Ni4InGaSn2 (Pmmm)

Ni4InGaSn2 was built from Ni4InGaAl2 (Pmmm; itself made from Co2GaAl by substitution) by replacing Al by Sn.

PBEsol: plane-wave DFT (VASP), gave the structure
PET-OMat-S: machine-learned potential, relaxed for itself

Computing times, on virtual CPUs of a shared server
Method | k-points | One run
PBEsol (VASP) | 13×7×7 | 2.7 min on 2 CPUs
r2SCAN (VASP) | 13×7×7 | 4 min on 8 CPUs
PET-OMat-S | n/a | under 1 s on 1 CPU
One run is the wall time to compute the 8-atom cell from scratch, at fixed geometry with those k-points, plus any analysis of its bands, orbitals and charges, which differs between methods.

A machine-learned potential finds that this structure, once disturbed, distorts and gains at least 96 meV per atom. The density of states is a broadened average over interpolated bands, and can be 20% or more from the value at the Fermi level itself. The properties listed below are for a state with no moment on Ni.

Orthorhombic, Pmmm (No. 47), with a = 3.056 Å, b = 6.136 Å, c = 6.215 Å
Sn 1a (0, 0, 0), 1c (0, 0, 1/2)
Ni 4v (1/2, 0.273, 0.221)
Ga 1e (0, 1/2, 0)
In 1g (0, 1/2, 1/2)

Property | PBEsol | PET-OMat-S
Formation energy (eV/atom) | −0.175 | −0.113
Volume per atom (Å³) | 14.57 | 15.21
Density of states at E_F (states/eV per atom) | 0.33 | n/a

It has no band gap in PBEsol, and the states at the Fermi level are mainly Ni d.

At 0 K, PET-OMat-S finds almost no stiffness against one strain.